Orthorhombic Ce2Fe3CoP4 from first principles

Ce2Fe3CoP4 was built from CeFe2P2 (I4/mmm) by replacing 25% of the Fe by Co in an ordered pattern.

The DFT code relaxed the cell in PBEsol, with the DFT code's soft PAW datasets, plane waves to 420 eV, Gaussian smearing of 0.1 eV. A copy was also relaxed with the hybrid HSE06, the machine-learned potential MACE-MPA-0 and r2SCAN.

Computing times, on virtual CPUs of a shared AMD EPYC server
Method | k-points | One run
PBEsol | 6×6×6 | 1.8 min on 1 CPU
r2SCAN | 6×6×6 | 80 s on 1 CPU
HSE06 | 6×6×6 | 3.3 min on 16 CPUs
MACE-MPA-0 | n/a | under 1 s on 1 CPU
One run is the wall time to compute the 10-atom cell from scratch, at fixed geometry with those k-points, plus any analysis of its bands, orbitals and charges, which differs between methods.

The properties listed below are for a state with no moment on Co or Fe. The formation energy's elemental references include orthorhombic P. HSE06 tends to make a metal's bands too wide and its moments too large, so a GGA is often nearer to measurement. The density of states is a broadened average over interpolated bands, and can be 20% or more from the value at the Fermi level itself.

Property | PBEsol | HSE06 | MACE-MPA-0 | r2SCAN
Formation energy (eV/atom) | −1.089 | −0.688 | −1.010 | −0.899
Volume per atom (Å³) | 14.30 | 14.13 | 14.63 | 14.84
Bulk modulus (GPa) | 128 | n/a | 131 | 144
Density of states within 0.4 eV of E_F (states/eV per atom) | 1.74 | 0.43 | n/a | 1.56
Shear modulus (GPa) | 82 | n/a | 75 | 93
Debye temperature from elasticity (K) | 455 | n/a | 438 | 488

It has no band gap in PBEsol, and the states at the Fermi level are mainly Ce f and Fe d. It has none in HSE06 either.

At 0 K, PBEsol finds no imaginary vibration at the zone centre.

The crystal is orthorhombic (C222). Its primitive cell in extended XYZ format, in Å:
10
Lattice="3.7313 3.7313 0 3.7316 -3.7316 0 1.8657 1.8657 -5.1367" pbc="T T T"
P 5.596 -1.852 -1.443
P 5.598 1.852 -1.443
P 3.745 -0.001 -3.694
P 7.449 0.001 -3.694
Co 1.866 0 -2.568
Fe 5.597 0 -2.568
Fe 3.731 1.866 -2.568
Fe 3.731 -1.866 -2.568
Ce 0.001 -0.001 0
Ce 3.731 0.001 0